IrCo2PdSi4 (Pm)

IrCo2PdSi4 was derived from IrCo2NiSi4 (Pm; itself made from NiSi by substitution) by replacing Ni by Pd.

The geometry is from PBEsol (VASP, 450 eV cutoff) under symmetry constraints. Values from the machine-learned potential MACE-MPA-0 follow a separate relaxation.

Computing times, on virtual CPUs of a shared Intel Xeon (Granite Rapids) server
Method | k-points | One run
PBEsol (VASP) | 7×11×6 | 3.9 min on 1 CPU
MACE-MPA-0 | n/a | under 1 s on 1 CPU
One run is the wall time to compute the 8-atom cell from scratch, at fixed geometry with those k-points, plus any analysis of its bands, orbitals and charges, which differs between methods.

The density of states is a broadened average over interpolated bands, and can be 20% or more from the value at the Fermi level itself. The properties listed below are for a state with no moment on Co.

Formation energy (eV/atom): PBEsol gives −0.660, MACE-MPA-0 gives −0.575
Volume per atom (Å³): PBEsol gives 12.86, MACE-MPA-0 gives 13.15
Bulk modulus (GPa): MACE-MPA-0 gives 174
Density of states at E_F (states/eV per atom): PBEsol gives 0.28

It has no band gap in PBEsol, and the states at the Fermi level are mainly Co d and Ir d.

At 0 K, MACE-MPA-0 finds no imaginary vibration in a supercell of 32 atoms.

The crystal is monoclinic, Pm (No. 6), with a = 5.316 Å, b = 3.210 Å, c = 6.031 Å, β = 90.9°. Its sites are Si 1b (0.792, 1/2, 0.435), 1a (0.206, 0, 0.569), 1b (0.337, 1/2, 0.070), 1a (0.667, 0, 0.926); Co 1a (0.504, 0, 0.302), 1b (0.495, 1/2, 0.701); Pd 1a (0.002, 0, 0.200); Ir 1b (0.997, 1/2, 0.797).